Crystal record: Ca2Cu3Zn (P63/mmc)

The starting structure is a calculated one from the Alexandria database (agm005682850).

r2SCAN: meta-GGA DFT (our DFT code), gave the structure
HSE06: hybrid DFT (our DFT code), at the r2SCAN geometry
PBEsol: plane-wave DFT (our DFT code), relaxed for itself
MACE-MPA-0: machine-learned potential, relaxed for itself

Computing times, on virtual CPUs of a shared AMD EPYC server
Method | k-points | One run
r2SCAN (our DFT code) | 7×7×4 | 56 s on 1 CPU
r2SCAN (VASP) | 7×7×4 | not given
PBEsol (our DFT code) | 7×7×4 | 33 s on 1 CPU
r2SCAN+rVV10 (our DFT code) | 7×7×4 | 36 s on 1 CPU
HSE06 (our DFT code) | 7×7×4 | 65 s on 8 CPUs
MACE-MPA-0 | n/a | under 1 s on 1 CPU
One run is the wall time to compute the 12-atom cell from scratch, at fixed geometry with those k-points, plus any analysis of its bands, orbitals and charges, which differs between methods.

HSE06 tends to make a metal's bands too wide and its moments too large, so a GGA is often nearer to measurement. The density of states is a broadened average over interpolated bands, and can be 20% or more from the value at the Fermi level itself.

Formation energy (eV/atom): r2SCAN gives −0.129, PBEsol gives −0.135, MACE-MPA-0 gives −0.155
Volume per atom (Å³): r2SCAN gives 17.67, PBEsol gives 17.19, MACE-MPA-0 gives 18.32
Bulk modulus (GPa): PBEsol gives 68, MACE-MPA-0 gives 55
Density of states within 0.4 eV of E_F (states/eV per atom): r2SCAN gives 0.52, HSE06 gives 0.43, PBEsol gives 0.55
Shear modulus (GPa): PBEsol gives 33, MACE-MPA-0 gives 25
Debye temperature from elasticity (K): PBEsol gives 316, MACE-MPA-0 gives 282
Highest phonon at Γ (cm⁻¹): PBEsol gives 224, MACE-MPA-0 gives 190

It has no band gap in r2SCAN. It has none in HSE06 either.

At 0 K, PBEsol finds no imaginary vibration at the zone centre.

Hexagonal, P63/mmc (No. 194), with a = 5.362 Å, c = 8.513 Å
Ca 4f (1/3, 2/3, 0.059)
Cu 6h (0.3287, 0.1643, 1/4)
Zn 2a (0, 0, 0)